KNiSbBr2Cl4 (C2)

This crystal was derived from KMgSbCl6 (P312) by replacing 33.3% of the Cl by Br in an ordered pattern, then replacing Mg by Ni.

We optimised the atoms and lattice with plane-wave HSE06 in our DFT code, keeping the symmetry. For comparison we relaxed it with r2SCAN (our DFT code) and the machine-learned potential PET-OMat-S.

Computing times, on virtual CPUs of a shared AMD EPYC server
Method | k-points | One run
HSE06 (our DFT code) | 4×4×4 | 2.6 min on 4 CPUs
r2SCAN (our DFT code) | 4×4×4 | 81 s on 2 CPUs
r2SCAN+rVV10 (our DFT code) | 4×4×4 | 1.9 min on 2 CPUs
SCAN+rVV10 (VASP) | 4×4×4 | not given
M05 (VASP) | 3×3×2 | not given
PET-OMat-S | n/a | under 1 s on 1 CPU
One run is the wall time to compute the 9-atom cell from scratch, at fixed geometry with those k-points, plus any analysis of its bands, orbitals and charges, which differs between methods.

Spin-orbit coupling is left out of the properties listed below, though the crystal holds Sb. The formation energy's elemental references include the Br2 molecule. Bulk KNiSbBr2Cl4 was computed with parallel spins. At its relaxed geometry under PBEsol, the lower of two antiparallel starts ends within 15 meV per magnetic atom, so the true order is left open.

The crystal is monoclinic, C2 (No. 5), with a = 6.829 Å, b = 11.529 Å, c = 7.099 Å, β = 93.5°. Its sites are Ni 2b (0, 0.3304, 1/2); Cl 4c (0.148, 0.4828, 0.696), 4c (0.179, 0.1873, 0.693); Br 4c (0.283, 0.3200, 0.270); K 2a (0, 0.0255, 0); Sb 2b (0, 0.6640, 1/2).

Property | Method and value
Band gap (eV) | HSE06 gives 3.10, r2SCAN gives 1.81
Formation energy (eV/atom) | HSE06 gives −1.210, r2SCAN gives −1.220, PET-OMat-S gives −1.119
Spin moment per atom (μB) | HSE06 gives 0.22, r2SCAN gives 0.22
Volume per atom (Å³) | HSE06 gives 30.99, r2SCAN gives 30.17, PET-OMat-S gives 31.21
Bulk modulus (GPa) | PET-OMat-S gives 16
Harmonic-mean electron mass (m_e) | HSE06 gives 3.924

Local-orbital LDA in the program SIESTA disagrees on the band gap, giving 0.64 eV. LDA in the program GPAW disagrees on the band gap, giving 0.64 eV.

At 0 K, PBEsol in our DFT code finds no imaginary vibration at the zone centre.